Relaxed structures: Zr2CoS4

Films of Zr2CoS4 with (010) faces were cut to different thicknesses. Each has the bulk's composition, and bare surfaces. Indices refer to the conventional cell of the ordered crystal (Cm). The in-plane lattice was held at the bulk's, and all atoms relaxed.

Zr2CoS4 (Cm), spin-polarized, relaxed in PBEsol:
{"group": "Cm", "cell": {"a": 13.007, "b": 3.579, "c": 6.197, "beta": 117.63}, "sites": [["Co", "2a", 0.0005, 0, 0.0037], ["S", "2a", 0.1922, 0.5, 0.7006], ["S", "2a", 0.1937, 0, 0.2074], ["S", "2a", 0.4538, 0.5, 0.2984], ["S", "2a", 0.4619, 0, 0.7965], ["Zr", "2a", 0.3242, 0.5, 0.5026], ["Zr", "2a", 0.3247, 0, 0.9907]]}

The (010) surface of Zr2CoS4 (Cm), 3.6 Å film, spin-polarized, relaxed in PBEsol:
14
Lattice="11.5246 0.0003 0 -0.0889 6.1961 0 0 0 14.7897" pbc="T T F"
S 2.735 3.708 5.424
S 10.106 0.473 6.022
S 5.356 1.05 6.25
Zr 4.199 5.024 6.799
S 7.968 3.088 6.992
Zr 3.32 2.051 7.098
Co 5.826 2.892 7.401
Co 0.019 5.99 7.389
Zr 9.037 5.149 7.692
S 2.161 6.186 7.797
Zr 10.006 1.926 7.99
S 11.074 4.148 8.539
S 4.299 3.571 8.768
S 8.542 0.61 9.366

The (010) surface of Zr2CoS4 (Cm), 3.6 Å film, spin-polarized, relaxed in r2SCAN:
14
Lattice="11.6858 0.0112 0 -0.0843 6.3215 0 0 0 14.7897" pbc="T T F"
S 2.721 3.782 5.499
S 10.276 0.494 5.985
S 5.427 0.987 6.258
Zr 4.193 5.144 6.849
S 8.105 3.241 6.894
Zr 3.433 2.106 7.118
Co 5.924 2.94 7.387
Co 0.039 6.095 7.403
Zr 9.233 5.272 7.671
S 2.304 0.074 7.895
Zr 10.079 1.989 7.941
S 11.228 4.154 8.532
S 4.391 3.649 8.805
S 8.606 0.627 9.29

The (010) surface of Zr2CoS4 (Cm), 5.4 Å film, spin-polarized, relaxed in PBEsol:
21
Lattice="11.5246 0.0003 0 -0.0889 6.1961 0 0 0 16.5795" pbc="T T F"
S 8.12 3.106 6.227
S 5.027 0.98 6.358
S 10.796 0.995 6.404
S 2.355 3.197 6.351
Zr 9.392 5.183 6.736
Zr 3.591 5.188 6.764
Co 6.222 2.595 7.12
S 2.07 0.095 8.29
Zr 9.412 2.029 8.29
Zr 3.627 2.148 8.29
S 10.932 4.035 8.29
S 5.29 4.163 8.29
S 7.742 6.147 8.29
Co 11.319 6.147 8.29
Co 6.222 2.595 9.46
Zr 3.591 5.188 9.816
Zr 9.392 5.183 9.844
S 5.027 0.98 10.221
S 10.796 0.995 10.176
S 2.355 3.197 10.229
S 8.12 3.106 10.352

The (010) surface of Zr2CoS4 (Cm), 5.4 Å film, spin-polarized, relaxed in r2SCAN (doubtful):
21
Lattice="11.6858 0.0112 0 -0.0843 6.3215 0 0 0 16.5795" pbc="T T F"
S 8.306 3.041 6.218
S 10.922 0.816 6.348
S 5.022 1.116 6.313
S 2.425 3.418 6.324
Zr 9.451 5.162 6.813
Zr 3.633 5.429 6.773
Co 6.326 2.685 7.125
S 7.93 0.031 8.29
S 2.105 0.272 8.29
Zr 9.688 1.933 8.29
Zr 3.644 2.342 8.29
S 11.152 3.989 8.29
S 5.317 4.337 8.29
Co 11.517 6.184 8.29
Co 6.326 2.685 9.454
Zr 9.451 5.162 9.767
Zr 3.633 5.429 9.806
S 10.922 0.816 10.232
S 5.022 1.116 10.267
S 2.425 3.418 10.256
S 8.306 3.041 10.361

The (010) surface of Zr2CoS4 (Cm), 7.2 Å film, spin-polarized, relaxed in PBEsol:
28
Lattice="11.5246 0.0003 0 -0.0889 6.1961 0 0 0 18.3692" pbc="T T F"
S 2.385 3.287 6.287
S 10.761 0.892 6.371
S 5.176 1.05 6.474
S 7.89 3.15 6.481
Zr 3.668 5.229 6.834
Zr 9.255 5.163 6.884
Co 6.586 2.001 8.016
Zr 3.675 2.176 8.112
Zr 9.463 2.077 8.163
S 2.13 0.051 8.33
S 10.898 4.103 8.338
S 5.209 4.227 8.311
Co 11.344 6.188 8.325
S 7.821 0.074 8.405
S 5.181 1.004 10.032
Co 5.626 3.09 10.044
S 7.848 3.149 10.039
S 2.014 3.172 9.965
S 11.015 1.129 10.059
Zr 3.656 5.175 10.206
Zr 9.393 5.275 10.257
Co 0.779 5.099 10.353
Zr 3.537 2.065 11.486
Zr 9.474 2.132 11.535
S 2.173 0.052 11.888
S 10.894 4.148 11.895
S 4.955 3.99 11.998
S 8.191 0.189 12.082

The (010) surface of Zr2CoS4 (Cm), 7.2 Å film, spin-polarized, relaxed in r2SCAN:
28
Lattice="11.6858 0.0112 0 -0.0843 6.3215 0 0 0 18.3692" pbc="T T F"
S 2.454 3.385 6.196
S 10.933 0.882 6.377
S 5.169 1.046 6.358
S 8.091 3.237 6.416
Zr 3.699 5.342 6.799
Zr 9.415 5.277 6.879
Co 6.627 2.045 7.956
Zr 3.728 2.235 8.032
Zr 9.622 2.127 8.128
S 2.179 0.081 8.309
S 5.223 4.315 8.291
S 7.986 0.095 8.403
S 11.019 4.196 8.358
Co 11.499 6.301 8.374
S 5.219 1.03 10.011
Co 5.698 3.135 9.996
S 2.101 3.25 9.967
S 11.108 1.16 10.078
S 7.98 3.247 10.06
Zr 3.737 5.282 10.241
Zr 9.529 5.402 10.338
Co 0.742 5.2 10.413
Zr 3.614 2.111 11.49
Zr 9.584 2.187 11.571
S 2.291 0.071 11.953
S 5.048 4.038 11.993
S 10.97 4.212 12.012
S 8.339 0.23 12.173

The (010) surface of Zr2CoS4 (Cm), 8.9 Å film, spin-polarized, relaxed in PBEsol:
35
Lattice="11.5246 0.0003 0 -0.0889 6.1961 0 0 0 20.159" pbc="T T F"
S 2.489 3.322 6.241
S 10.721 0.834 6.374
S 5.219 1.117 6.542
S 7.884 3.036 6.593
Zr 3.674 5.329 6.78
Zr 9.285 5.042 6.871
Co 6.621 1.859 8.206
Zr 9.473 1.966 8.249
Zr 3.699 2.288 8.185
S 2.135 0.181 8.254
S 10.946 3.992 8.344
S 5.181 4.372 8.322
Co 11.369 6.111 8.298
S 7.734 6.148 8.364
S 11.003 0.993 10.079
S 5.209 1.132 10.079
S 7.829 2.938 10.079
S 2.142 3.159 10.079
Co 5.64 3.295 10.079
Zr 9.373 5.138 10.079
Zr 3.515 5.265 10.079
S 10.946 3.992 11.815
S 5.181 4.372 11.837
S 7.734 6.148 11.795
S 2.135 0.181 11.905
Zr 9.473 1.966 11.91
Co 11.369 6.111 11.861
Co 6.621 1.859 11.953
Zr 3.699 2.288 11.974
Zr 9.285 5.042 13.288
Zr 3.674 5.329 13.379
S 5.219 1.117 13.617
S 7.884 3.036 13.566
S 10.721 0.834 13.785
S 2.489 3.322 13.918

The (010) surface of Zr2CoS4 (Cm), 8.9 Å film, spin-polarized, relaxed in r2SCAN (doubtful):
35
Lattice="11.6858 0.0112 0 -0.0843 6.3215 0 0 0 20.159" pbc="T T F"
S 2.517 3.377 6.193
S 10.866 0.847 6.286
S 5.196 1.075 6.403
S 8.1 3.167 6.433
Zr 3.756 5.354 6.737
Zr 9.416 5.212 6.86
Co 6.638 2.048 8.02
Zr 3.721 2.253 8.122
S 2.208 0.093 8.226
Zr 9.615 2.048 8.156
S 7.952 0.065 8.335
S 11.08 4.114 8.298
S 5.255 4.335 8.291
Co 11.522 6.314 8.303
S 5.149 1.104 10.079
S 11.144 1.127 10.079
S 8.048 3.092 10.079
S 2.247 3.2 10.079
Co 5.761 3.212 10.079
Zr 3.616 5.328 10.079
Zr 9.523 5.32 10.079
S 7.952 0.065 11.824
S 2.208 0.093 11.933
S 11.08 4.114 11.861
S 5.255 4.335 11.868
Co 11.522 6.314 11.856
Zr 9.615 2.048 12.003
Zr 3.721 2.253 12.037
Co 6.638 2.048 12.139
Zr 9.416 5.212 13.299
Zr 3.756 5.354 13.422
S 8.1 3.167 13.726
S 5.196 1.075 13.756
S 10.866 0.847 13.873
S 2.517 3.377 13.966
